Relaxed structures: TbCu4In

In TbCu4In, one Tb atom in 4 was replaced by Sc or Y. All runs used one cell of 24 atoms, in which the atoms and the lattice relaxed.

TbCu4In (F-43m), spin-polarized, relaxed in PBEsol (our DFT code):
{"group": "F-43m", "cell": {"a": 7.134}, "sites": [["Cu", "16e", 0.1244, 0.1244, 0.6244], ["In", "4c", 0.25, 0.25, 0.25], ["Tb", "4a", 0, 0, 0]]}

TbCu4In (F-43m), spin-polarized, relaxed in r2SCAN (VASP):
{"group": "F-43m", "cell": {"a": 7.188}, "sites": [["Cu", "16e", 0.1244, 0.1244, 0.6244], ["In", "4c", 0.25, 0.25, 0.25], ["Tb", "4a", 0, 0, 0]]}

TbCu4In (F-43m), spin-polarized, relaxed in HSE06 (our DFT code):
{"group": "F-43m", "cell": {"a": 7.259}, "sites": [["Cu", "16e", 0.1246, 0.1246, 0.6246], ["In", "4c", 0.25, 0.25, 0.25], ["Tb", "4a", 0, 0, 0]]}

Sc substituting for Tb in TbCu4In (F-43m), 1 in 4, spin-polarized, relaxed in PBEsol (our DFT code):
{"group": "P-43m", "cell": {"a": 7.095}, "sites": [["Cu", "4e", 0.3751, 0.3751, 0.6249], ["Cu", "12i", 0.1228, 0.1228, 0.6282], ["In", "4e", 0.2452, 0.2452, 0.2452], ["Sc", "1a", 0, 0, 0], ["Tb", "3c", 0, 0.5, 0.5]]}

Sc substituting for Tb in TbCu4In (F-43m), 1 in 4, spin-polarized, relaxed in r2SCAN (VASP):
{"group": "P-43m", "cell": {"a": 7.149}, "sites": [["Cu", "4e", 0.3751, 0.3751, 0.6249], ["Cu", "12i", 0.1225, 0.1225, 0.6286], ["In", "4e", 0.245, 0.245, 0.245], ["Sc", "1a", 0, 0, 0], ["Tb", "3c", 0, 0.5, 0.5]]}

Sc substituting for Tb in TbCu4In (F-43m), 1 in 4, spin-polarized, relaxed in HSE06 (our DFT code):
{"group": "P-43m", "cell": {"a": 7.215}, "sites": [["Cu", "4e", 0.3749, 0.3749, 0.6251], ["Cu", "12i", 0.1226, 0.1226, 0.6287], ["In", "4e", 0.2448, 0.2448, 0.2448], ["Sc", "1a", 0, 0, 0], ["Tb", "3c", 0, 0.5, 0.5]]}

Y substituting for Tb in TbCu4In (F-43m), 1 in 4, spin-polarized, relaxed in PBEsol (our DFT code):
{"group": "P-43m", "cell": {"a": 7.132}, "sites": [["Cu", "4e", 0.3754, 0.3754, 0.6246], ["Cu", "12i", 0.1244, 0.1244, 0.6245], ["In", "4e", 0.2501, 0.2501, 0.2501], ["Tb", "3c", 0, 0.5, 0.5], ["Y", "1a", 0, 0, 0]]}

Y substituting for Tb in TbCu4In (F-43m), 1 in 4, spin-polarized, relaxed in r2SCAN (VASP):
{"group": "P-43m", "cell": {"a": 7.187}, "sites": [["Cu", "4e", 0.3755, 0.3755, 0.6245], ["Cu", "12i", 0.1244, 0.1244, 0.6245], ["In", "4e", 0.2499, 0.2499, 0.2499], ["Tb", "3c", 0, 0.5, 0.5], ["Y", "1a", 0, 0, 0]]}

Y substituting for Tb in TbCu4In (F-43m), 1 in 4, spin-polarized, relaxed in HSE06 (our DFT code):
{"group": "P-43m", "cell": {"a": 7.255}, "sites": [["Cu", "4e", 0.3754, 0.3754, 0.6246], ["Cu", "12i", 0.1244, 0.1244, 0.6249], ["In", "4e", 0.2497, 0.2497, 0.2497], ["Tb", "3c", 0, 0.5, 0.5], ["Y", "1a", 0, 0, 0]]}
